Relaxed structures from a DFT study of interstitial Ti in Sb2Te3 (R-3m)

They can include metastable forms and reference structures, such as a clean host or a free molecule. Learned potentials proposed many of the starting structures, and made any amorphous part.

A periodic cell (20 Sb, 30 Te and 1 Ti atoms), relaxed in r2SCAN+rVV10:
51
Lattice="10.7161 -3.7122 0 -4.2864 2.4748 -10.3073 0 14.8487 0" pbc="T T T"
Te -0.002 2.504 -10.263
Te 4.326 2.502 -10.26
Te 2.159 6.241 -10.29
Te 2.092 13.59 -10.305
Te 6.416 -1.232 -10.241
Te -2.103 6.242 -10.217
Te 6.455 6.262 -10.221
Te -2.175 13.741 -10.139
Sb 4.289 4.963 -8.385
Sb 2.052 8.705 -8.379
Sb 6.391 8.81 -8.366
Sb 2.17 1.18 -8.339
Sb 6.498 1.253 -8.293
Sb -2.278 8.783 -8.29
Sb -0.081 12.385 -8.297
Sb 4.277 12.382 -8.281
Sb 0.054 4.908 -8.202
Sb -2.129 16.084 -8.25
Te 4.295 0 -6.622
Te 2.164 3.616 -6.625
Te 6.394 3.806 -6.6
Te 4.158 7.52 -6.637
Te -2.254 11.239 -6.606
Te 0.003 14.861 -6.599
Te -2.127 3.855 -6.51
Te 0.082 7.49 -6.486
Te 2.065 11.167 -6.488
Te 6.395 11.23 -6.547
Ti 2.09 8.563 -4.766
Te 2.206 5.913 -3.9
Te -0.177 9.998 -3.93
Te 6.432 6.18 -3.675
Te 4.302 9.955 -3.743
Te 6.425 -1.233 -3.628
Te -0.02 2.51 -3.571
Te 4.321 2.466 -3.6
Te 8.611 2.463 -3.648
Te 8.593 9.913 -3.633
Te 2.124 13.694 -3.613
Sb 8.568 4.919 -1.969
Sb 4.305 5.006 -1.975
Sb 2.166 8.862 -2.039
Sb -0.033 12.417 -1.977
Sb 8.542 -2.463 -1.894
Sb 2.129 1.329 -1.862
Sb 6.431 1.283 -1.921
Sb 0.027 4.985 -1.919
Sb 6.473 8.608 -1.945
Sb 4.253 12.52 -1.942
Te 4.192 7.498 -0.087
Te 8.536 7.448 -0.031

A periodic cell (20 Sb, 30 Te and 1 Ti atoms), relaxed in r2SCAN+rVV10:
51
Lattice="10.7161 -3.7122 0 -4.2864 2.4748 -10.3073 0 14.8487 0" pbc="T T T"
Te 2.189 6.235 -10.278
Te 0.036 9.903 -10.252
Te 4.337 9.887 -10.233
Sb 2.14 1.205 -8.364
Sb 6.44 1.179 -8.392
Sb 0.036 4.973 -8.379
Sb 2.103 8.742 -8.361
Sb -2.165 16.093 -8.351
Sb 4.31 4.834 -8.317
Sb -2.109 8.646 -8.328
Sb 4.261 12.336 -8.333
Sb -0.017 12.426 -8.309
Sb 6.358 8.542 -8.207
Te 4.246 0.035 -6.684
Te -2.13 3.715 -6.691
Te 6.443 3.668 -6.658
Te -0.011 7.447 -6.654
Te 2.138 3.734 -6.648
Te 2.137 11.171 -6.617
Te -0.038 14.884 -6.63
Te 4.254 7.383 -6.526
Te -1.956 11.054 -6.375
Te 6.366 11.422 -6.412
Ti 6.477 8.761 -5.49
Te 6.484 6.173 -3.813
Te 8.502 9.892 -3.795
Te 6.408 -1.108 -3.653
Te -0.026 2.395 -3.745
Te 4.268 2.502 -3.667
Te 8.575 2.493 -3.676
Te 2.178 6.158 -3.708
Te 0.11 9.844 -3.663
Te 4.361 9.865 -3.675
Te 2.161 13.558 -3.682
Sb 8.512 -2.387 -2.057
Sb 2.067 1.259 -1.989
Sb -0.009 5.002 -2.007
Sb 4.274 4.963 -1.992
Sb 8.648 4.984 -2.003
Sb 6.52 8.678 -1.978
Sb 0.127 12.306 -1.97
Sb 6.394 1.33 -1.942
Sb 2.171 8.581 -1.882
Sb 4.281 12.405 -1.901
Te 0.018 7.366 -0.101
Te 10.679 11.128 -0.052
Te 4.243 0.005 -0.02
Te 8.57 0 -0.016
Te 2.154 3.736 -0.038
Te 2.11 11.117 -0.044
Te 6.405 11.113 -0.006

A periodic cell (38 Sb, 57 Te and 1 Ti atoms, charge +4), relaxed in r2SCAN+rVV10:
96
Lattice="-4.2864 9.8991 -10.3073 -15.0026 3.7122 0 -4.2864 12.3739 10.3073" pbc="T T T"
Sb -8.618 12.337 -8.379
Sb -17.216 12.287 -8.349
Sb -12.859 12.291 -8.339
Te -4.309 7.39 -6.662
Te -10.698 11.122 -6.663
Te -6.454 11.114 -6.676
Te -8.587 14.825 -6.663
Te -15.008 11.113 -6.647
Te -17.208 14.799 -6.633
Te -12.828 14.796 -6.636
Te -10.725 6.143 -3.724
Te -17.169 9.904 -3.66
Te -12.901 9.916 -3.728
Te -8.52 9.922 -3.711
Te -4.244 9.911 -3.682
Te -6.396 13.646 -3.664
Te -15.014 13.651 -3.659
Te -6.425 6.184 -3.642
Te -10.704 13.613 -3.642
Te -12.852 17.32 -3.638
Te -8.575 17.316 -3.645
Te -17.126 17.366 -3.649
Sb -10.71 8.666 -2.268
Sb -12.877 4.911 -1.996
Sb -8.566 4.907 -2.013
Sb -15.034 8.673 -1.996
Sb -6.391 8.664 -1.99
Sb -17.162 12.414 -2.013
Sb -12.877 12.41 -2.007
Sb -8.531 12.419 -1.972
Sb -19.201 16.184 -1.997
Sb -17.065 19.836 -1.951
Sb -12.819 19.796 -1.952
Sb -8.565 19.779 -1.965
Sb -4.283 4.959 -1.95
Sb -14.928 16.12 -1.949
Sb -10.68 16.094 -1.949
Sb -6.41 16.097 -1.949
Te -8.519 7.393 -0.059
Te -10.715 3.696 0.029
Te -6.444 3.714 -0.009
Te -2.141 3.715 -0.011
Te -12.877 7.407 -0.023
Te -4.3 7.431 -0.009
Te -15 11.145 0.029
Te -6.428 11.131 0.038
Te -10.717 11.181 -0.048
Te -17.153 14.846 0.02
Te -12.86 14.831 -0.008
Te -8.558 14.837 -0.012
Te -10.715 18.548 0
Te -19.293 18.558 0.008
Te -15.01 18.56 0.004
Te -21.424 22.271 0.011
Te -17.149 22.279 0.01
Te -12.861 22.267 0.002
Ti -10.66 8.667 1.007
Sb -15.093 6.123 1.929
Sb -8.583 17.31 1.95
Sb -10.764 20.992 1.949
Sb -6.414 6.152 1.966
Sb -17.23 9.882 1.952
Sb -4.205 9.919 1.976
Sb -8.274 10.083 2.048
Sb -10.72 13.648 1.975
Sb -15.043 13.655 1.951
Sb -6.353 13.682 1.964
Sb -17.136 17.336 1.989
Sb -12.875 17.32 1.97
Sb -19.285 21.044 1.987
Sb -15.027 21.016 1.964
Sb -10.753 5.844 2.055
Sb -13.148 10.022 2.059
Te -10.717 16.086 3.648
Te -12.853 19.786 3.643
Te -15.084 8.65 3.672
Te -10.742 8.627 3.668
Te -6.4 8.654 3.681
Te -17.144 12.366 3.651
Te -12.872 12.415 3.665
Te -8.556 12.415 3.684
Te -19.262 16.101 3.665
Te -14.996 16.098 3.663
Te -6.426 16.1 3.657
Te -17.135 19.802 3.667
Te -17.169 14.824 6.634
Te -12.847 14.816 6.634
Te -14.993 11.146 6.656
Te -10.709 11.133 6.668
Te -6.436 11.128 6.67
Te -8.578 14.844 6.664
Te -19.3 18.559 6.668
Sb -14.993 13.561 8.276
Sb -10.68 13.62 8.348
Sb -6.438 13.607 8.349
Te -19.281 16.081 10.306

A periodic cell (38 Sb, 57 Te and 1 Ti atoms, charge +2, atomic moments summing to 1.5 μB), relaxed in r2SCAN+rVV10:
96
Lattice="-4.2864 9.8991 -10.3073 -15.0026 3.7122 0 -4.2864 12.3739 10.3073" pbc="T T T"
Sb -12.873 12.327 -8.344
Sb -17.169 12.357 -8.349
Sb -8.57 12.363 -8.298
Te -15.004 11.127 -6.661
Te -17.141 14.825 -6.675
Te -12.854 14.815 -6.668
Te -8.573 14.835 -6.661
Te -4.274 7.411 -6.648
Te -10.711 11.124 -6.644
Te -6.411 11.13 -6.644
Te -8.576 9.896 -3.657
Te -4.284 9.892 -3.656
Te -6.426 13.605 -3.653
Te -17.173 17.308 -3.656
Te -10.72 6.188 -3.647
Te -6.422 6.2 -3.649
Te -17.133 9.907 -3.64
Te -12.85 9.911 -3.641
Te -15.001 13.617 -3.642
Te -10.709 13.622 -3.645
Te -8.53 17.301 -3.639
Te -12.842 17.416 -3.648
Sb -12.852 4.949 -1.957
Sb -8.557 4.948 -1.99
Sb -14.972 8.672 -1.956
Sb -10.708 8.664 -1.981
Sb -6.422 8.664 -1.979
Sb -17.149 12.379 -1.97
Sb -12.84 12.401 -1.974
Sb -8.568 12.381 -1.986
Sb -19.297 16.076 -1.975
Sb -15.043 16.113 -1.988
Sb -4.258 4.994 -1.948
Sb -10.615 16.098 -1.927
Sb -6.409 16.074 -1.949
Sb -17.167 19.746 -1.928
Sb -8.502 19.761 -1.932
Sb -12.827 19.814 -1.791
Te -10.704 3.7 0.01
Te -6.42 3.698 -0.003
Te -2.139 3.701 -0.016
Te -12.849 7.419 0.006
Te -8.569 7.402 0.006
Te -4.292 7.444 0.008
Te -15 11.141 0.009
Te -10.716 11.138 0.016
Te -6.44 11.143 0.012
Te -8.57 14.845 -0.014
Te -17.131 14.873 -0.01
Te -12.85 14.859 0.013
Te -19.256 18.544 -0.002
Te -15.002 18.544 0.03
Te -10.694 18.55 0.027
Te -21.433 22.269 -0.021
Te -17.119 22.26 -0.007
Te -12.851 22.293 0.028
Te -8.576 22.264 -0.005
Sb -10.715 6.097 1.916
Sb -6.47 6.112 1.948
Sb -12.913 9.918 1.921
Sb -8.581 9.871 1.865
Sb -4.253 9.932 1.915
Sb -10.813 13.618 1.93
Sb -14.999 6.169 1.956
Sb -17.158 9.9 1.97
Sb -15 13.614 1.962
Sb -6.372 13.594 1.984
Sb -17.13 17.318 2.006
Sb -12.861 17.323 1.994
Sb -8.571 17.296 1.994
Sb -19.259 21.032 1.974
Sb -14.995 21.028 1.987
Sb -10.712 21.029 1.997
Te -15.009 8.656 3.63
Te -17.148 12.376 3.626
Te -12.869 12.379 3.646
Te -6.401 16.085 3.643
Te -10.787 8.609 3.668
Te -6.337 8.634 3.678
Te -8.563 12.451 3.678
Te -19.268 16.082 3.668
Te -14.995 16.073 3.674
Te -10.716 16.086 3.653
Te -17.147 19.802 3.667
Te -12.849 19.799 3.674
Ti -8.56 9.921 4.933
Te -14.98 11.12 6.67
Te -10.653 11.079 6.653
Te -6.476 11.102 6.679
Te -17.129 14.839 6.674
Te -12.836 14.844 6.657
Te -8.562 14.9 6.674
Te -19.286 18.566 6.675
Sb -14.965 13.591 8.332
Sb -10.65 13.65 8.338
Sb -6.426 13.686 8.378

A periodic cell (38 Sb, 57 Te and 1 Ti atoms), relaxed in r2SCAN+rVV10:
96
Lattice="-4.2864 9.8991 -10.3073 -15.0026 3.7122 0 -4.2864 12.3739 10.3073" pbc="T T T"
Sb -12.88 12.306 -8.376
Sb -8.576 12.297 -8.382
Sb -17.179 12.38 -8.365
Te -4.303 7.412 -6.696
Te -15.016 11.132 -6.686
Te -10.726 11.082 -6.692
Te -6.454 11.091 -6.676
Te -17.168 14.802 -6.68
Te -12.855 14.79 -6.66
Te -8.588 14.782 -6.665
Te -12.877 17.286 -3.782
Te -17.236 17.253 -3.653
Te -8.533 17.294 -3.655
Te -10.68 6.232 -3.624
Te -6.414 6.24 -3.608
Te -17.134 9.904 -3.619
Te -12.839 9.912 -3.608
Te -8.573 9.886 -3.618
Te -4.296 9.887 -3.614
Te -15.022 13.576 -3.621
Te -10.71 13.581 -3.624
Te -6.438 13.579 -3.641
Sb -12.916 19.737 -2.179
Sb -12.849 4.97 -1.971
Sb -8.562 12.361 -1.955
Sb -15.13 16.055 -2.004
Sb -6.409 16.087 -1.968
Sb -17.193 19.709 -1.951
Sb -8.559 19.797 -1.959
Sb -8.565 5.042 -1.896
Sb -4.263 5.019 -1.922
Sb -14.966 8.663 -1.94
Sb -10.692 8.674 -1.919
Sb -6.418 8.677 -1.914
Sb -12.79 12.341 -1.88
Sb -17.126 12.364 -1.947
Sb -19.38 16.021 -1.898
Sb -10.587 16.072 -1.937
Te -14.95 18.566 -0.068
Te -10.722 18.577 -0.069
Te -21.443 22.279 -0.053
Te -12.845 22.266 -0.061
Te -10.709 3.719 0.009
Te -6.427 3.709 0.003
Te -2.148 3.702 -0.006
Te -12.855 7.429 0.048
Te -4.304 7.45 0.042
Te -8.587 14.844 -0.038
Te -17.151 14.869 -0.002
Te -12.843 14.853 0.042
Te -19.274 18.543 0.007
Te -17.128 22.254 -0.035
Te -8.583 7.432 0.063
Te -14.994 11.132 0.056
Te -10.71 11.12 0.065
Te -6.473 11.131 0.062
Sb -10.843 13.629 1.931
Sb -8.618 17.346 1.895
Sb -17.073 17.377 1.919
Sb -19.301 21.046 1.941
Sb -15.006 21.024 1.909
Sb -10.736 21.024 1.923
Sb -6.463 6.122 1.998
Sb -15.004 6.168 1.973
Sb -10.687 6.167 1.954
Sb -17.179 9.876 1.991
Sb -12.868 9.897 1.97
Sb -4.245 9.97 1.953
Sb -15.013 13.606 1.976
Sb -6.313 13.629 2.001
Sb -12.864 17.337 1.962
Sb -8.507 9.969 2.251
Te -15.032 8.631 3.646
Te -14.991 16.123 3.642
Te -10.722 16.114 3.624
Te -6.417 16.118 3.621
Te -17.133 19.82 3.61
Te -12.857 19.812 3.622
Te -17.153 12.388 3.652
Te -12.881 12.396 3.664
Te -19.204 16.155 3.654
Te -6.291 8.634 3.842
Te -8.554 12.464 3.803
Te -10.896 8.535 3.888
Ti -8.57 9.892 5.074
Te -10.788 11.126 6.505
Te -6.293 11.236 6.459
Te -14.996 11.115 6.656
Te -17.113 14.879 6.665
Te -12.837 14.906 6.671
Te -8.574 14.922 6.673
Te -19.257 18.613 6.68
Sb -14.957 13.636 8.305
Sb -10.678 13.684 8.322
Sb -6.454 13.638 8.352
Te -4.289 12.371 10.259

A periodic cell (38 Sb and 57 Te atoms), relaxed in r2SCAN+rVV10:
95
Lattice="-4.2864 9.8991 -10.3073 -15.0026 3.7122 0 -4.2864 12.3739 10.3073" pbc="T T T"
Sb -8.587 12.346 -8.357
Sb -12.879 12.355 -8.354
Sb -17.163 12.363 -8.347
Te -4.29 7.418 -6.674
Te -15.008 11.126 -6.671
Te -10.723 11.126 -6.672
Te -6.432 11.122 -6.671
Te -17.147 14.835 -6.661
Te -12.866 14.829 -6.666
Te -8.576 14.83 -6.664
Te -10.714 6.202 -3.638
Te -6.421 6.196 -3.632
Te -17.146 9.907 -3.635
Te -12.854 9.908 -3.632
Te -8.568 9.905 -3.634
Te -4.285 9.901 -3.633
Te -15 13.607 -3.638
Te -10.719 13.606 -3.643
Te -6.43 13.608 -3.641
Te -17.156 17.316 -3.636
Te -12.861 17.317 -3.646
Te -8.576 17.323 -3.646
Sb -12.849 4.967 -1.967
Sb -14.987 8.674 -1.959
Sb -10.699 8.675 -1.951
Sb -17.137 12.385 -1.956
Sb -8.561 12.387 -1.962
Sb -15.001 16.096 -1.971
Sb -10.698 16.088 -1.958
Sb -6.421 16.096 -1.966
Sb -17.149 19.8 -1.96
Sb -12.853 19.808 -1.984
Sb -8.567 19.808 -1.961
Sb -8.56 4.971 -1.948
Sb -4.27 4.967 -1.946
Sb -6.415 8.673 -1.95
Sb -12.844 12.384 -1.941
Sb -19.289 16.086 -1.94
Te -10.718 3.715 -0.008
Te -6.432 3.711 0.001
Te -2.141 3.709 0.006
Te -12.858 7.426 0.004
Te -8.572 7.424 0.013
Te -4.289 7.43 0.013
Te -15.003 11.139 0.01
Te -10.712 11.136 0.013
Te -6.437 11.135 0.007
Te -12.86 14.848 0.004
Te -8.574 14.848 -0.004
Te -17.146 14.852 0.005
Te -19.291 18.555 -0.007
Te -15.005 18.564 -0.013
Te -10.724 18.563 -0.015
Te -21.436 22.276 -0.014
Te -17.152 22.271 -0.017
Te -12.863 22.271 -0.011
Sb -10.745 13.607 1.949
Sb -17.155 17.316 1.948
Sb -8.595 17.316 1.937
Sb -19.309 21.02 1.948
Sb -15.027 21.024 1.944
Sb -10.732 21.023 1.95
Sb -15.013 6.174 1.96
Sb -10.732 6.166 1.953
Sb -6.446 6.162 1.963
Sb -17.168 9.883 1.971
Sb -12.876 9.892 1.951
Sb -8.593 9.883 1.993
Sb -4.299 9.899 1.963
Sb -15.013 13.598 1.967
Sb -6.448 13.599 1.965
Sb -12.883 17.312 1.963
Te -15.005 8.65 3.641
Te -17.146 12.371 3.646
Te -12.859 12.371 3.648
Te -8.58 12.382 3.643
Te -19.283 16.095 3.64
Te -15.008 16.09 3.644
Te -10.722 16.091 3.634
Te -6.437 16.087 3.63
Te -17.15 19.801 3.632
Te -12.867 19.796 3.629
Te -10.724 8.65 3.653
Te -6.424 8.654 3.651
Te -15.012 11.14 6.65
Te -10.724 11.145 6.657
Te -6.434 11.148 6.656
Te -17.148 14.867 6.65
Te -12.858 14.866 6.654
Te -8.572 14.861 6.665
Te -19.291 18.578 6.661
Sb -14.991 13.629 8.32
Sb -10.705 13.626 8.335
Sb -6.421 13.629 8.351
Te -4.287 12.373 10.297

A periodic cell (38 Sb, 57 Te and 1 Ti atoms, charge +1, atomic moments summing to 0.8 μB), relaxed in r2SCAN+rVV10:
96
Lattice="-4.2864 9.8991 -10.3073 -15.0026 3.7122 0 -4.2864 12.3739 10.3073" pbc="T T T"
Sb -17.174 12.341 -8.382
Sb -12.857 12.289 -8.369
Sb -8.559 12.338 -8.325
Te -4.265 7.412 -6.671
Te -14.993 11.116 -6.688
Te -10.695 11.101 -6.669
Te -6.405 11.117 -6.663
Te -17.129 14.796 -6.705
Te -12.842 14.779 -6.701
Te -8.573 14.813 -6.685
Te -10.708 6.191 -3.657
Te -8.525 17.289 -3.654
Te -12.825 17.427 -3.675
Te -6.399 6.214 -3.645
Te -17.117 9.912 -3.634
Te -12.84 9.909 -3.642
Te -8.572 9.895 -3.644
Te -4.263 9.887 -3.643
Te -14.975 13.604 -3.639
Te -10.698 13.61 -3.637
Te -6.417 13.57 -3.63
Te -17.188 17.263 -3.64
Sb -12.826 4.948 -1.974
Sb -14.949 8.675 -1.963
Sb -10.696 8.666 -1.969
Sb -6.402 8.666 -1.977
Sb -17.111 12.385 -1.974
Sb -8.567 12.373 -1.961
Sb -6.408 16.05 -1.959
Sb -15.013 16.1 -2.02
Sb -8.461 19.746 -1.953
Sb -8.54 5.025 -1.945
Sb -4.245 4.998 -1.934
Sb -12.785 12.374 -1.919
Sb -19.342 16.024 -1.878
Sb -10.613 16.093 -1.936
Sb -17.198 19.662 -1.913
Sb -12.816 19.814 -1.845
Te -8.562 7.325 -0.067
Te -21.426 22.26 -0.053
Te -10.692 3.673 -0.015
Te -6.41 3.678 -0.024
Te -2.128 3.693 -0.026
Te -12.842 7.404 -0.001
Te -4.277 7.453 0.016
Te -14.978 11.124 0.018
Te -10.69 11.116 0.037
Te -6.458 11.126 0.045
Te -12.835 14.845 0.019
Te -8.564 14.84 -0.014
Te -17.108 14.853 0.01
Te -19.253 18.531 -0.015
Te -14.986 18.526 0.01
Te -10.685 18.548 0.007
Te -17.092 22.252 -0.048
Te -12.837 22.279 0.009
Sb -10.711 6.032 1.872
Sb -6.45 6.05 1.891
Sb -14.99 6.155 1.937
Sb -12.868 9.896 1.934
Sb -4.275 9.909 1.908
Sb -8.549 17.318 1.945
Sb -14.97 21.01 1.935
Sb -17.138 9.895 1.969
Sb -14.984 13.6 1.966
Sb -10.765 13.605 1.959
Sb -6.411 13.567 2.05
Sb -17.113 17.297 1.995
Sb -12.838 17.308 1.971
Sb -19.233 21.029 1.957
Sb -10.718 21.021 1.961
Sb -8.587 9.76 2.1
Te -14.997 8.634 3.622
Te -17.14 12.366 3.625
Te -10.701 16.099 3.631
Te -6.373 16.112 3.614
Te -17.128 19.804 3.642
Te -12.838 19.795 3.647
Te -10.801 8.523 3.732
Te -6.339 8.578 3.696
Te -12.837 12.35 3.65
Te -19.257 16.075 3.67
Te -14.977 16.067 3.671
Te -8.547 12.657 3.855
Ti -8.585 10.044 4.838
Te -10.635 11.042 6.618
Te -14.982 11.058 6.648
Te -6.476 11.095 6.642
Te -17.102 14.833 6.645
Te -12.812 14.757 6.569
Te -8.549 14.945 6.668
Te -19.273 18.569 6.668
Sb -14.89 13.56 8.232
Sb -10.677 13.623 8.245
Sb -6.415 13.684 8.351
Te -4.282 12.355 10.276

A periodic cell (38 Sb, 57 Te and 1 Ti atoms, charge +3, atomic moments summing to 0.8 μB), relaxed in r2SCAN+rVV10:
96
Lattice="-4.2864 9.8991 -10.3073 -15.0026 3.7122 0 -4.2864 12.3739 10.3073" pbc="T T T"
Sb -17.177 12.346 -8.35
Sb -12.871 12.311 -8.347
Sb -8.566 12.362 -8.289
Te -15 11.122 -6.668
Te -17.131 14.812 -6.681
Te -12.856 14.791 -6.668
Te -8.58 14.834 -6.659
Te -4.272 7.403 -6.643
Te -10.7 11.118 -6.64
Te -6.402 11.129 -6.637
Te -8.583 9.883 -3.663
Te -12.836 17.42 -3.657
Te -10.724 6.181 -3.648
Te -6.42 6.202 -3.647
Te -17.124 9.913 -3.617
Te -12.848 9.913 -3.636
Te -4.278 9.882 -3.643
Te -14.994 13.614 -3.627
Te -10.705 13.616 -3.633
Te -6.427 13.593 -3.646
Te -17.173 17.307 -3.649
Te -8.527 17.295 -3.64
Sb -8.546 4.938 -2.002
Sb -10.709 8.651 -1.992
Sb -6.431 8.653 -1.984
Sb -17.157 12.376 -1.956
Sb -12.838 12.404 -1.974
Sb -8.578 12.365 -1.988
Sb -19.306 16.069 -1.968
Sb -15.046 16.133 -2.002
Sb -12.848 4.952 -1.937
Sb -4.251 5 -1.937
Sb -14.957 8.676 -1.94
Sb -10.582 16.105 -1.909
Sb -6.411 16.057 -1.943
Sb -17.158 19.749 -1.916
Sb -8.47 19.754 -1.937
Sb -12.813 19.823 -1.792
Te -10.698 3.695 0.022
Te -6.415 3.693 0
Te -2.138 3.698 -0.023
Te -12.842 7.42 0.017
Te -8.57 7.4 0.007
Te -4.293 7.451 0.015
Te -14.988 11.139 0.04
Te -10.719 11.128 0.016
Te -6.428 11.144 0.023
Te -8.572 14.835 -0.022
Te -17.131 14.88 0.009
Te -12.846 14.86 0.028
Te -19.26 18.536 0.004
Te -15.006 18.542 0.016
Te -10.693 18.553 0.028
Te -21.432 22.264 -0.039
Te -17.116 22.251 -0.011
Te -12.844 22.291 0.031
Te -8.573 22.259 -0.006
Sb -8.587 9.861 1.832
Sb -10.71 6.07 1.914
Sb -6.492 6.089 1.936
Sb -12.936 9.928 1.94
Sb -4.234 9.957 1.904
Sb -10.839 13.597 1.906
Sb -14.991 6.162 1.953
Sb -17.17 9.912 1.98
Sb -14.998 13.631 1.974
Sb -6.352 13.586 1.985
Sb -17.104 17.334 2.011
Sb -12.837 17.33 1.993
Sb -8.571 17.289 1.997
Sb -19.238 21.032 1.978
Sb -14.973 21.044 1.989
Sb -10.701 21.029 2.012
Te -15.011 8.659 3.631
Te -17.149 12.38 3.631
Te -10.714 16.076 3.641
Te -6.4 16.084 3.638
Te -10.743 8.616 3.697
Te -6.385 8.632 3.667
Te -12.871 12.382 3.653
Te -8.568 12.393 3.681
Te -19.262 16.099 3.663
Te -14.986 16.088 3.681
Te -17.138 19.816 3.668
Te -12.837 19.806 3.678
Ti -8.554 9.887 4.958
Te -6.499 11.094 6.642
Te -14.979 11.111 6.674
Te -10.648 11.091 6.652
Te -17.123 14.838 6.683
Te -12.822 14.844 6.664
Te -8.547 14.906 6.675
Te -19.283 18.575 6.688
Sb -14.953 13.571 8.325
Sb -10.614 13.649 8.34
Sb -6.411 13.706 8.381

A periodic cell (38 Sb, 57 Te and 1 Ti atoms, charge +4), relaxed in r2SCAN+rVV10:
96
Lattice="-4.2864 9.8991 -10.3073 -15.0026 3.7122 0 -4.2864 12.3739 10.3073" pbc="T T T"
Sb -8.59 12.353 -8.353
Sb -17.188 12.298 -8.333
Sb -12.842 12.303 -8.322
Te -4.306 7.398 -6.625
Te -15.008 11.117 -6.613
Te -10.697 11.123 -6.628
Te -6.434 11.125 -6.639
Te -17.184 14.799 -6.596
Te -12.833 14.799 -6.592
Te -8.584 14.835 -6.62
Te -10.72 6.13 -3.774
Te -12.902 9.916 -3.771
Te -8.522 9.917 -3.764
Te -6.43 6.181 -3.681
Te -17.174 9.9 -3.7
Te -4.254 9.915 -3.72
Te -15.004 13.635 -3.701
Te -10.709 13.609 -3.683
Te -6.392 13.643 -3.699
Te -17.138 17.345 -3.682
Te -12.856 17.313 -3.673
Te -8.579 17.312 -3.681
Sb -10.73 8.653 -2.292
Sb -8.582 4.9 -2.034
Sb -4.3 4.95 -1.969
Sb -15.052 8.665 -2.026
Sb -6.417 8.669 -2.021
Sb -17.174 12.409 -2.035
Sb -12.89 12.396 -2.023
Sb -8.544 12.398 -2.003
Sb -14.951 16.104 -1.963
Sb -10.698 16.083 -1.966
Sb -6.424 16.09 -1.964
Sb -19.228 16.163 -2.01
Sb -17.088 19.819 -1.968
Sb -12.837 19.789 -1.972
Sb -8.584 19.774 -1.987
Te -14.992 3.714 0.001
Te -10.717 3.704 0.034
Te -6.44 3.716 0.001
Te -2.135 3.717 -0.005
Te -12.874 7.41 -0.037
Te -8.537 7.402 -0.049
Te -4.299 7.429 -0.005
Te -15.005 11.139 0.028
Te -6.43 11.131 0.036
Te -10.711 11.167 -0.041
Te -17.15 14.841 0.017
Te -12.857 14.829 -0.008
Te -8.566 14.83 -0.01
Te -10.712 18.549 0.001
Te -19.29 18.557 0.002
Te -15.003 18.557 -0.004
Te -21.427 22.273 0.008
Te -17.149 22.277 0.01
Te -12.861 22.27 0.001
Ti -10.695 8.661 1.063
Sb -15.052 6.145 1.957
Sb -6.402 6.163 1.986
Sb -17.215 9.904 1.972
Sb -4.204 9.929 2
Sb -10.699 13.647 2.001
Sb -15.033 13.669 1.97
Sb -6.352 13.679 1.987
Sb -17.126 17.344 2.001
Sb -12.849 17.325 1.984
Sb -8.565 17.316 1.977
Sb -19.274 21.05 2
Sb -15.007 21.024 1.976
Sb -10.736 21.008 1.968
Sb -10.726 5.853 2.067
Sb -13.144 10.053 2.068
Sb -8.277 10.071 2.07
Te -10.745 8.648 3.719
Te -15.076 8.663 3.706
Te -6.386 8.658 3.72
Te -17.145 12.381 3.692
Te -12.877 12.421 3.709
Te -8.545 12.424 3.723
Te -19.264 16.108 3.698
Te -14.995 16.1 3.693
Te -10.714 16.089 3.69
Te -6.422 16.099 3.696
Te -17.137 19.803 3.695
Te -12.852 19.789 3.675
Te -15.001 11.143 6.62
Te -10.709 11.129 6.634
Te -6.435 11.127 6.63
Te -17.164 14.819 6.598
Te -12.848 14.815 6.595
Te -8.581 14.833 6.625
Te -19.302 18.551 6.623
Sb -15.006 13.557 8.266
Sb -10.699 13.605 8.332
Sb -6.45 13.598 8.329
Sb -17.171 17.272 8.284
